Relaxed structures: Cu2HfP2

One point defect at a time was put into Cu2HfP2: Hf vacancy; Cu interstitial. The perfect cell has 30 atoms. Its lattice was held, and the atoms relaxed.

A neutral Hf vacancy in Cu2HfP2 (P-3m1), 30-atom cell, relaxed in r2SCAN (VASP):
{"group": "P-31m", "cell": {"a": 6.545, "c": 12.259}, "sites": [["Cu", "6k", 0, 0.3326, 0.314], ["Cu", "6k", 0, 0.3349, 0.8214], ["Hf", "1b", 0, 0, 0.5], ["Hf", "2c", "1/3", "2/3", 0], ["Hf", "2d", "1/3", "2/3", 0.5], ["P", "6k", 0, 0.3322, 0.1217], ["P", "6k", 0, 0.3334, 0.6241]]}

A neutral Hf vacancy in Cu2HfP2 (P-3m1), 30-atom cell, relaxed in PBEsol (Quantum ESPRESSO):
{"group": "P-31m", "cell": {"a": 6.509, "c": 12.125}, "sites": [["Cu", "6k", 0, 0.3324, 0.3153], ["Cu", "6k", 0, 0.3396, 0.8228], ["Hf", "1b", 0, 0, 0.5], ["Hf", "2c", "1/3", "2/3", 0], ["Hf", "2d", "1/3", "2/3", 0.5], ["P", "6k", 0, 0.3265, 0.1207], ["P", "6k", 0, 0.3337, 0.6256]]}

A neutral Cu interstitial in Cu2HfP2 (P-3m1), 30-atom cell, relaxed in r2SCAN (VASP):
{"group": "P-31m", "cell": {"a": 6.545, "c": 12.259}, "sites": [["Cu", "1a", 0, 0, 0], ["Cu", "6k", 0, 0.3332, 0.5687], ["Cu", "6k", 0, 0.3483, 0.0714], ["Hf", "2e", 0, 0, 0.2541], ["Hf", "4h", "1/3", "2/3", 0.2521], ["P", "6k", 0, 0.3293, 0.8713], ["P", "6k", 0, 0.3339, 0.3746]]}

A neutral Cu interstitial in Cu2HfP2 (P-3m1), 30-atom cell, relaxed in PBEsol (Quantum ESPRESSO):
{"group": "P-31m", "cell": {"a": 6.509, "c": 12.125}, "sites": [["Cu", "1a", 0, 0, 0], ["Cu", "6k", 0, 0.333, 0.5703], ["Cu", "6k", 0, 0.3482, 0.073], ["Hf", "2e", 0, 0, 0.2539], ["Hf", "4h", "1/3", "2/3", 0.2519], ["P", "6k", 0, 0.3288, 0.8722], ["P", "6k", 0, 0.334, 0.3757]]}
